Computed properties of Hf2ZrTaSe8 (Pm)

The starting structure is that of HfSe2 (P-3m1), with 1/4 of the Hf replaced by Ta and 1/4 of the Hf replaced by Zr in one ordered arrangement.

VASP relaxed the cell in r2SCAN+D3(BJ), with PBE PAW potentials (Se, Zr_sv, Hf_pv, Ta_pv), a 450 eV cutoff, Gaussian smearing of 0.1 eV. That geometry also served for the hybrid HSE06+D3(BJ) (VASP). A copy was also relaxed with rev-vdW-DF2 (VASP).

Computing times, on virtual CPUs of a shared Intel Xeon server
Method | k-points | One run
r2SCAN+D3(BJ) (VASP) | 5×8×3 | not given
r2SCAN+D3(BJ) (GPAW) | 5×8×3 | 4.2 min on 8 CPUs
rev-vdW-DF2 (VASP) | 5×8×3 | not given
HSE06+D3(BJ) (VASP) | 6×8×4 | not given
One run is the wall time to compute the 12-atom cell from scratch, at fixed geometry with those k-points, plus any analysis of its bands, orbitals and charges, which differs between methods. HSE06+D3(BJ) (VASP) takes its exact exchange from every second k-point along each axis.

HSE06+D3(BJ) tends to make a metal's bands too wide and its moments too large, so a GGA is often nearer to measurement. The density of states is a broadened average over interpolated bands, and can be 20% or more from the value at the Fermi level itself. The k-mesh alone can make changes of about 3% in the density of states, so its trend here is hardly resolved.

The crystal is monoclinic (Pm). Its primitive cell in extended XYZ format, in Å:
12
Lattice="6.199 0 -0.0031 0 3.6788 0 -0.0066 0 12.7753" pbc="T T T"
Se 4.624 0 2.107
Se 1.568 1.839 1.027
Se 4.607 1.839 5.326
Se 1.59 0 4.258
Se 4.614 0 8.595
Se 1.616 1.839 7.551
Se 4.606 1.839 11.641
Se 1.546 0 10.586
Zr 0.004 0 6.426
Hf 6.181 0 12.744
Hf 0.003 1.839 3.2
Ta 6.191 1.839 9.561

Property | r2SCAN+D3(BJ) | HSE06+D3(BJ) | rev-vdW-DF2
Formation energy (eV/atom) | −1.382 | n/a | −1.198
Volume per atom (Å³) | 24.28 | n/a | 23.98
Density of states within 0.4 eV of E_F (states/eV per atom) | 0.29 | 0.20 | 0.31

It has no band gap in r2SCAN+D3(BJ). It has none in HSE06+D3(BJ) either.